Relaxed structures: In2AlAsSb2

In In2AlAsSb2, one Sb atom in 8 (next to 1 Al and 3 In) was replaced by S, Se or Sn. All runs used one cell of 24 atoms, in which the atoms and the lattice relaxed.

S substituting for Sb (next to 1 Al and 3 In) in In2AlAsSb2 (P3m1), 1 in 8, relaxed in r2SCAN (VASP):
{"group": "P3m1", "cell": {"a": 8.801, "c": 10.881}, "sites": [["Al", "1a", 0, 0, 0.0019], ["Al", "3d", 0.5002, 0.0004, 0.9862], ["As", "1c", "2/3", "1/3", 0.9252], ["As", "3d", 0.1649, 0.3298, 0.9341], ["In", "1b", "1/3", "2/3", 0.3389], ["In", "1c", "2/3", "1/3", 0.6782], ["In", "3d", 0.1644, 0.3287, 0.6902], ["In", "3d", 0.3227, 0.1613, 0.3231], ["S", "1a", 0, 0, 0.2191], ["Sb", "1b", "1/3", "2/3", 0.597], ["Sb", "3d", 0.004, 0.502, 0.2307], ["Sb", "3d", 0.3289, 0.1644, 0.5824]]}

S substituting for Sb (next to 1 Al and 3 In) in In2AlAsSb2 (P3m1), 1 in 8, relaxed in PBEsol (Quantum ESPRESSO):
{"group": "P3m1", "cell": {"a": 8.749, "c": 10.797}, "sites": [["Al", "1a", 0, 0, 0.0031], ["Al", "3d", 0.5004, 0.0008, 0.9844], ["As", "1c", "2/3", "1/3", 0.9234], ["As", "3d", 0.1647, 0.3294, 0.9355], ["In", "1b", "1/3", "2/3", 0.3409], ["In", "1c", "2/3", "1/3", 0.6759], ["In", "3d", 0.1639, 0.3278, 0.6911], ["In", "3d", 0.3234, 0.1617, 0.3224], ["S", "1a", 0, 0, 0.2232], ["Sb", "1b", "1/3", "2/3", 0.5991], ["Sb", "3d", 0.0054, 0.5027, 0.2297], ["Sb", "3d", 0.328, 0.164, 0.5817]]}

Se substituting for Sb (next to 1 Al and 3 In) in In2AlAsSb2 (P3m1), 1 in 8, relaxed in r2SCAN (VASP):
{"group": "P3m1", "cell": {"a": 8.833, "c": 10.923}, "sites": [["Al", "1a", 0, 0, 0.9938], ["Al", "3d", 0.5005, 0.001, 0.9845], ["As", "1c", "2/3", "1/3", 0.9255], ["As", "3d", 0.1655, 0.331, 0.9327], ["In", "1b", "1/3", "2/3", 0.3372], ["In", "1c", "2/3", "1/3", 0.6805], ["In", "3d", 0.1654, 0.3308, 0.6896], ["In", "3d", 0.3325, 0.1663, 0.327], ["Sb", "1b", "1/3", "2/3", 0.5945], ["Sb", "3d", 0.0046, 0.5023, 0.2291], ["Sb", "3d", 0.3297, 0.1649, 0.585], ["Se", "1a", 0, 0, 0.225]]}

Se substituting for Sb (next to 1 Al and 3 In) in In2AlAsSb2 (P3m1), 1 in 8, relaxed in PBEsol (Quantum ESPRESSO):
{"group": "P3m1", "cell": {"a": 8.779, "c": 10.839}, "sites": [["Al", "1a", 0, 0, 0.9942], ["Al", "3d", 0.5006, 0.0013, 0.983], ["As", "1c", "2/3", "1/3", 0.9248], ["As", "3d", 0.1654, 0.3308, 0.9339], ["In", "1b", "1/3", "2/3", 0.3387], ["In", "1c", "2/3", "1/3", 0.6794], ["In", "3d", 0.165, 0.33, 0.6903], ["In", "3d", 0.333, 0.1665, 0.3265], ["Sb", "1b", "1/3", "2/3", 0.596], ["Sb", "3d", 0.0056, 0.5028, 0.2283], ["Sb", "3d", 0.3293, 0.1647, 0.5845], ["Se", "1a", 0, 0, 0.2276]]}

Sn substituting for Sb (next to 1 Al and 3 In) in In2AlAsSb2 (P3m1), 1 in 8, relaxed in r2SCAN (VASP):
{"group": "P3m1", "cell": {"a": 8.804, "c": 11.031}, "sites": [["Al", "1a", 0, 0, 0.986], ["Al", "3d", 0.0009, 0.5005, 0.9885], ["As", "1c", "2/3", "1/3", 0.93], ["As", "3d", 0.1675, 0.335, 0.9264], ["In", "1b", "1/3", "2/3", 0.3258], ["In", "1c", "2/3", "1/3", 0.6901], ["In", "3d", 0.168, 0.336, 0.6858], ["In", "3d", 0.3252, 0.1626, 0.3338], ["Sb", "1b", "1/3", "2/3", 0.5811], ["Sb", "3d", 0.3348, 0.1674, 0.5876], ["Sb", "3d", 0.5022, 0.0045, 0.2318], ["Sn", "1a", 0, 0, 0.2251]]}

Sn substituting for Sb (next to 1 Al and 3 In) in In2AlAsSb2 (P3m1), 1 in 8, relaxed in PBEsol (Quantum ESPRESSO):
{"group": "P3m1", "cell": {"a": 8.745, "c": 10.971}, "sites": [["Al", "1a", 0, 0, 0.9844], ["Al", "3d", 0.0007, 0.5004, 0.9883], ["As", "1c", "2/3", "1/3", 0.9306], ["As", "3d", 0.1675, 0.3351, 0.9268], ["In", "1b", "1/3", "2/3", 0.3245], ["In", "1c", "2/3", "1/3", 0.6908], ["In", "3d", 0.1684, 0.3368, 0.6862], ["In", "3d", 0.3243, 0.1621, 0.3346], ["Sb", "1b", "1/3", "2/3", 0.5795], ["Sb", "3d", 0.3347, 0.1674, 0.5878], ["Sb", "3d", 0.5029, 0.0057, 0.2318], ["Sn", "1a", 0, 0, 0.224]]}
